Relaxed structures: Ba5Ca

In Ba5Ca, a fraction x of the Ca atoms was replaced by La. Every composition used one cell of 12 atoms with 2 of these sites, and the atoms and the lattice relaxed.

Ba5Ca (P4/mmm), relaxed in rMS-RPBEl (VASP):
{"group": "P4/mmm", "cell": {"a": 5.11, "c": 14.798}, "sites": [["Ba", "1a", 0, 0, 0], ["Ba", "2g", 0, 0, 0.3502], ["Ba", "2h", 0.5, 0.5, 0.1737], ["Ca", "1d", 0.5, 0.5, 0.5]]}

Ba5Ca (P4/mmm), relaxed in HSE06 (our DFT code):
{"group": "P4/mmm", "cell": {"a": 5.095, "c": 14.6}, "sites": [["Ba", "1a", 0, 0, 0], ["Ba", "2g", 0, 0, 0.3507], ["Ba", "2h", 0.5, 0.5, 0.1747], ["Ca", "1d", 0.5, 0.5, 0.5]]}

Ba5Ca (P4/mmm), relaxed in HISS (our DFT code):
{"group": "P4/mmm", "cell": {"a": 5.12, "c": 14.662}, "sites": [["Ba", "1a", 0, 0, 0], ["Ba", "2g", 0, 0, 0.3506], ["Ba", "2h", 0.5, 0.5, 0.1746], ["Ca", "1d", 0.5, 0.5, 0.5]]}

Ba5Ca (P4/mmm), relaxed in AM05 (SIESTA):
{"group": "P4/mmm", "cell": {"a": 4.739, "c": 14.054}, "sites": [["Ba", "1a", 0, 0, 0], ["Ba", "2g", 0, 0, 0.3429], ["Ba", "2h", 0.5, 0.5, 0.1704], ["Ca", "1d", 0.5, 0.5, 0.5]]}

Ba10CaLa (I4/mmm), relaxed in rMS-RPBEl (VASP):
{"group": "I4/mmm", "cell": {"a": 6.951, "c": 31.131}, "sites": [["Ba", "4d", 0, 0.5, 0.25], ["Ba", "4e", 0, 0, 0.1622], ["Ba", "4e", 0, 0, 0.3401], ["Ba", "8g", 0, 0.5, 0.0727], ["Ca", "2a", 0, 0, 0], ["La", "2b", 0, 0, 0.5]]}

Ba10CaLa (I4/mmm), relaxed in HSE06 (our DFT code):
{"group": "I4/mmm", "cell": {"a": 6.893, "c": 31.198}, "sites": [["Ba", "4d", 0, 0.5, 0.25], ["Ba", "4e", 0, 0, 0.162], ["Ba", "4e", 0, 0, 0.3399], ["Ba", "8g", 0, 0.5, 0.0725], ["Ca", "2a", 0, 0, 0], ["La", "2b", 0, 0, 0.5]]}

Ba10CaLa (I4/mmm), relaxed in AM05 (SIESTA):
{"group": "I4/mmm", "cell": {"a": 6.653, "c": 28.094}, "sites": [["Ba", "4d", 0, 0.5, 0.25], ["Ba", "4e", 0, 0, 0.1652], ["Ba", "4e", 0, 0, 0.3362], ["Ba", "8g", 0, 0.5, 0.077], ["Ca", "2a", 0, 0, 0], ["La", "2b", 0, 0, 0.5]]}

Ba5La (P4/mmm), relaxed in r2SCAN (our DFT code):
{"group": "P4/mmm", "cell": {"a": 4.811, "c": 15.256}, "sites": [["Ba", "1a", 0, 0, 0], ["Ba", "2g", 0, 0, 0.3546], ["Ba", "2h", 0.5, 0.5, 0.1798], ["La", "1d", 0.5, 0.5, 0.5]]}

Ba5La (P4/mmm), relaxed in PBEsol (our DFT code):
{"group": "P4/mmm", "cell": {"a": 4.635, "c": 14.65}, "sites": [["Ba", "1a", 0, 0, 0], ["Ba", "2g", 0, 0, 0.3543], ["Ba", "2h", 0.5, 0.5, 0.1809], ["La", "1d", 0.5, 0.5, 0.5]]}

Ba5La (P4/mmm), relaxed in HSE06 (our DFT code) (doubtful: it relaxed to a cell whose proportions differ from the given one's by over 8%):
{"group": "P4/mmm", "cell": {"a": 4.716, "c": 16.699}, "sites": [["Ba", "1a", 0, 0, 0], ["Ba", "2g", 0, 0, 0.3639], ["Ba", "2h", 0.5, 0.5, 0.1877], ["La", "1d", 0.5, 0.5, 0.5]]}

Ba5La (P4/mmm), relaxed in HISS (our DFT code) (doubtful: it relaxed to a cell whose proportions differ from the given one's by over 8%):
{"group": "P4/mmm", "cell": {"a": 4.734, "c": 16.802}, "sites": [["Ba", "1a", 0, 0, 0], ["Ba", "2g", 0, 0, 0.3638], ["Ba", "2h", 0.5, 0.5, 0.1877], ["La", "1d", 0.5, 0.5, 0.5]]}
